Relaxed structures: WTiV2O8

In WTiV2O8, every W atom was replaced by Nb or Mo. Each began in the structure of WTiV2O8, and the atoms and the lattice relaxed within its symmetry.

WTiV2O8 (Pm), spin-polarized, relaxed in r2SCAN (VASP):
{"group": "Pm", "cell": {"a": 4.644, "b": 2.912, "c": 9.312, "beta": 90.95}, "sites": [["O", "1a", 0.1915, 0, 0.4003], ["O", "1a", 0.2176, 0, 0.9], ["O", "1a", 0.7979, 0, 0.1008], ["O", "1a", 0.8005, 0, 0.5995], ["O", "1b", 0.2943, 0.5, 0.148], ["O", "1b", 0.3005, 0.5, 0.6484], ["O", "1b", 0.6886, 0.5, 0.348], ["O", "1b", 0.7192, 0.5, 0.8509], ["Ti", "1a", 0.4853, 0, 0.2666], ["V", "1a", 0.5048, 0, 0.7346], ["V", "1b", 0.0017, 0.5, 0.5069], ["W", "1b", 0.9982, 0.5, 0.9962]]}

WTiV2O8 (Pm), spin-polarized, relaxed in WC (SIESTA):
{"group": "Pm", "cell": {"a": 4.63, "b": 2.886, "c": 9.284, "beta": 90.88}, "sites": [["O", "1a", 0.1883, 0, 0.4013], ["O", "1a", 0.2212, 0, 0.897], ["O", "1a", 0.7917, 0, 0.1021], ["O", "1a", 0.8017, 0, 0.5992], ["O", "1b", 0.2931, 0.5, 0.1492], ["O", "1b", 0.3022, 0.5, 0.648], ["O", "1b", 0.6894, 0.5, 0.3507], ["O", "1b", 0.7155, 0.5, 0.8482], ["Ti", "1a", 0.4891, 0, 0.2657], ["V", "1a", 0.5054, 0, 0.7356], ["V", "1b", 0.0028, 0.5, 0.5067], ["W", "1b", 0.9994, 0.5, 0.9964]]}

NbTiV2O8 (Pm), spin-polarized, relaxed in PBE (VASP):
{"group": "Pm", "cell": {"a": 4.665, "b": 2.975, "c": 9.37, "beta": 90.96}, "sites": [["Nb", "1b", 0.9997, 0.5, 0.9965], ["O", "1a", 0.194, 0, 0.404], ["O", "1a", 0.2049, 0, 0.8996], ["O", "1a", 0.8005, 0, 0.5976], ["O", "1a", 0.8067, 0, 0.0952], ["O", "1b", 0.3008, 0.5, 0.6489], ["O", "1b", 0.3046, 0.5, 0.1535], ["O", "1b", 0.6934, 0.5, 0.3493], ["O", "1b", 0.7017, 0.5, 0.844], ["Ti", "1a", 0.483, 0, 0.2689], ["V", "1a", 0.5099, 0, 0.7349], ["V", "1b", 0.0007, 0.5, 0.5076]]}

NbTiV2O8 (Pm), spin-polarized, relaxed in r2SCAN (VASP):
{"group": "Pm", "cell": {"a": 4.638, "b": 2.977, "c": 9.309, "beta": 90.77}, "sites": [["Nb", "1b", 0.9983, 0.5, 0.9967], ["O", "1a", 0.1946, 0, 0.4033], ["O", "1a", 0.2081, 0, 0.8992], ["O", "1a", 0.8006, 0, 0.5976], ["O", "1a", 0.8022, 0, 0.0984], ["O", "1b", 0.2996, 0.5, 0.648], ["O", "1b", 0.3068, 0.5, 0.1548], ["O", "1b", 0.6941, 0.5, 0.3497], ["O", "1b", 0.701, 0.5, 0.8433], ["Ti", "1a", 0.4858, 0, 0.2687], ["V", "1a", 0.5082, 0, 0.7338], ["V", "1b", 0.0007, 0.5, 0.5063]]}

NbTiV2O8 (Pm), spin-polarized, relaxed in WC (SIESTA):
{"group": "Pm", "cell": {"a": 4.602, "b": 2.958, "c": 9.25, "beta": 90.7}, "sites": [["Nb", "1b", 0.999, 0.5, 0.9966], ["O", "1a", 0.1935, 0, 0.4045], ["O", "1a", 0.2078, 0, 0.8984], ["O", "1a", 0.8005, 0, 0.0978], ["O", "1a", 0.8008, 0, 0.5973], ["O", "1b", 0.3003, 0.5, 0.6489], ["O", "1b", 0.3048, 0.5, 0.1544], ["O", "1b", 0.6964, 0.5, 0.3502], ["O", "1b", 0.6995, 0.5, 0.8432], ["Ti", "1a", 0.4881, 0, 0.2672], ["V", "1a", 0.5079, 0, 0.7348], ["V", "1b", 0.0013, 0.5, 0.5066]]}
